Relaxed structures: Pb3Sn3S2Se4

Films of Pb3Sn3S2Se4 with (10-10) faces were cut to different thicknesses. Each has the bulk's composition, and bare surfaces. Indices refer to the conventional cell of the ordered crystal (P-3m1). The in-plane lattice was held at the bulk's, and all atoms relaxed.

The (10-10) surface of Pb3Sn3S2Se4 (P-3m1), 3.6 Å film, relaxed in r2SCAN:
12
Lattice="4.2627 0 0 0 20.9125 0 0 0 15.4294" pbc="T T F"
Sn 0 14.183 5.485
Se 2.131 15.923 6.286
Pb 0 4.386 7.133
Se 0 12.422 7.389
S 0 1.889 7.519
Pb 2.131 0 7.715
Sn 2.131 10.456 7.715
S 0 19.024 7.911
Se 0 8.49 8.041
Pb 0 16.527 8.297
Se 2.131 4.99 9.143
Sn 0 6.73 9.944

The (10-10) surface of Pb3Sn3S2Se4 (P-3m1), 3.6 Å film, relaxed in PBEsol:
12
Lattice="4.2079 0 0 0 20.6572 0 0 0 15.4294" pbc="T T F"
Sn 0 13.967 5.37
Se 2.104 15.741 6.099
Pb 0 4.385 7.308
Se 0 12.272 7.335
Pb 2.104 0 7.715
S 0 1.883 7.677
Sn 2.104 10.329 7.715
S 0 18.774 7.752
Se 0 8.385 8.094
Pb 0 16.273 8.121
Se 2.104 4.917 9.33
Sn 0 6.69 10.06

The (10-10) surface of Pb3Sn3S2Se4 (P-3m1), 7.3 Å film, relaxed in r2SCAN:
24
Lattice="4.2627 0 0 0 20.9125 0 0 0 19.0735" pbc="T T F"
Se 0 8.924 6.275
S 0 19.418 6.472
Pb 0 3.161 6.969
Sn 0 13.397 7.003
Sn 2.131 10.344 7.217
Pb 2.131 20.765 7.445
Se 2.131 4.838 7.646
Se 2.131 14.986 7.676
Pb 0 17.538 8.505
Sn 0 7.155 8.552
S 0 1.877 9.418
Se 0 12.135 9.491
Se 2.131 8.778 9.582
S 2.131 19.035 9.655
Sn 2.131 13.758 10.522
Pb 2.131 3.375 10.569
Se 0 5.927 11.397
Se 0 16.075 11.427
Pb 0 0.148 11.628
Sn 0 10.569 11.857
Sn 2.131 7.516 12.07
Pb 2.131 17.752 12.104
S 2.131 1.494 12.601
Se 2.131 11.989 12.798

The (10-10) surface of Pb3Sn3S2Se4 (P-3m1), 7.3 Å film, relaxed in PBEsol:
24
Lattice="4.2079 0 0 0 20.6572 0 0 0 19.0735" pbc="T T F"
Se 0 8.951 6.319
S 0 19.271 6.48
Sn 0 13.242 7.046
Pb 0 3.161 7.051
Sn 2.104 10.378 7.282
Pb 2.104 20.616 7.473
Se 2.104 4.847 7.781
Se 2.104 14.834 7.783
Sn 0 7.117 8.543
Pb 0 17.352 8.471
S 0 1.815 9.429
Se 0 11.91 9.469
Se 2.104 8.747 9.605
S 2.104 18.842 9.644
Sn 2.104 13.541 10.53
Pb 2.104 3.306 10.603
Se 0 5.823 11.29
Se 0 15.811 11.292
Pb 0 0.041 11.601
Sn 0 10.279 11.791
Sn 2.104 7.415 12.027
Pb 2.104 17.496 12.023
S 2.104 1.386 12.594
Se 2.104 11.706 12.755

The (10-10) surface of Pb3Sn3S2Se4 (P-3m1), 10.9 Å film, relaxed in r2SCAN:
36
Lattice="4.2627 0 0 0 20.9125 0 0 0 22.7175" pbc="T T F"
Se 0 8.698 6.465
S 0 19.255 6.588
Pb 0 3.267 6.84
Sn 0 13.666 6.827
Sn 2.131 10.284 7.32
Pb 2.131 20.744 7.437
Se 2.131 4.98 7.635
Se 2.131 15.277 7.672
Sn 0 7.157 8.686
Pb 0 17.638 8.727
Se 0 12.163 9.04
S 0 1.811 9.091
Se 2.131 8.886 9.811
S 2.131 19.313 9.899
Sn 2.131 13.954 10.233
Pb 2.131 3.489 10.258
Se 0 15.611 11.294
Pb 0 0 11.359
Se 0 5.302 11.423
Sn 0 10.456 11.359
Sn 2.131 6.958 12.484
Pb 2.131 17.424 12.459
S 2.131 1.6 12.818
Se 2.131 12.026 12.907
S 0 19.101 13.627
Se 0 8.75 13.677
Pb 0 3.274 13.99
Sn 0 13.755 14.031
Se 2.131 5.635 15.046
Se 2.131 15.933 15.083
Pb 2.131 0.169 15.281
Sn 2.131 10.629 15.398
Sn 0 7.247 15.89
Pb 0 17.645 15.877
S 0 1.658 16.13
Se 0 12.215 16.253

The (10-10) surface of Pb3Sn3S2Se4 (P-3m1), 10.9 Å film, relaxed in PBEsol:
36
Lattice="4.2079 0 0 0 20.6572 0 0 0 22.7175" pbc="T T F"
Se 0 8.632 6.535
S 0 18.998 6.66
Sn 0 13.481 6.847
Pb 0 3.233 6.876
Sn 2.104 10.21 7.394
Pb 2.104 20.501 7.509
Se 2.104 4.965 7.674
Se 2.104 15.11 7.686
Sn 0 7.023 8.741
Pb 0 17.376 8.775
S 0 1.765 9.105
Se 0 11.994 9.079
Se 2.104 8.746 9.887
S 2.104 19.047 9.956
Pb 2.104 3.429 10.271
Sn 2.104 13.745 10.255
Pb 0 0 11.359
Se 0 5.276 11.36
Sn 0 10.329 11.359
Se 0 15.381 11.358
Pb 2.104 17.228 12.447
Sn 2.104 6.912 12.462
S 2.104 1.61 12.762
Se 2.104 11.911 12.831
Se 0 8.663 13.639
S 0 18.893 13.612
Pb 0 3.281 13.943
Sn 0 13.635 13.976
Se 2.104 5.547 15.032
Se 2.104 15.693 15.043
Pb 2.104 0.156 15.209
Sn 2.104 10.448 15.323
Pb 0 17.424 15.841
Sn 0 7.176 15.87
S 0 1.66 16.057
Se 0 12.025 16.182
